Relaxed structures: PdAu2In3

In PdAu2In3 at 4 GPa, every Au atom was replaced by Ni or Cu. Each began in the structure of PdAu2In3, and the atoms and the lattice relaxed at 4 GPa within its symmetry.

PdAu2In3 (R3m), at 4 GPa, relaxed in PBE:
{"group": "R3m", "cell": {"a": 4.526, "c": 22.251}, "sites": [["Au", "3a", 0, 0, 0.5018], ["Au", "3a", 0, 0, 0.9964], ["In", "3a", 0, 0, 0.1172], ["In", "3a", 0, 0, 0.6349], ["In", "3a", 0, 0, 0.8731], ["Pd", "3a", 0, 0, 0.3765]]}

PdNi2In3 (R3m), at 4 GPa, relaxed in PBE:
{"group": "R3m", "cell": {"a": 4.21, "c": 21.433}, "sites": [["In", "3a", 0, 0, 0.1166], ["In", "3a", 0, 0, 0.6318], ["In", "3a", 0, 0, 0.8768], ["Ni", "3a", 0, 0, 0.5], ["Ni", "3a", 0, 0, 0.9985], ["Pd", "3a", 0, 0, 0.3764]]}

PdNi2In3 (R3m), at 4 GPa, relaxed in r2SCAN:
{"group": "R3m", "cell": {"a": 4.165, "c": 21.195}, "sites": [["In", "3a", 0, 0, 0.1232], ["In", "3a", 0, 0, 0.3687], ["In", "3a", 0, 0, 0.883], ["Ni", "3a", 0, 0, 0.0013], ["Ni", "3a", 0, 0, 0.5001], ["Pd", "3a", 0, 0, 0.6236]]}

PdCu2In3 (R3m), at 4 GPa, relaxed in PBE:
{"group": "R3m", "cell": {"a": 4.307, "c": 21.317}, "sites": [["Cu", "3a", 0, 0, 0.5], ["Cu", "3a", 0, 0, 0.998], ["In", "3a", 0, 0, 0.117], ["In", "3a", 0, 0, 0.6344], ["In", "3a", 0, 0, 0.8749], ["Pd", "3a", 0, 0, 0.3756]]}

PdCu2In3 (R3m), at 4 GPa, relaxed in r2SCAN:
{"group": "R3m", "cell": {"a": 4.259, "c": 21.072}, "sites": [["Cu", "3a", 0, 0, 0.0017], ["Cu", "3a", 0, 0, 0.5], ["In", "3a", 0, 0, 0.1251], ["In", "3a", 0, 0, 0.3661], ["In", "3a", 0, 0, 0.8826], ["Pd", "3a", 0, 0, 0.6245]]}
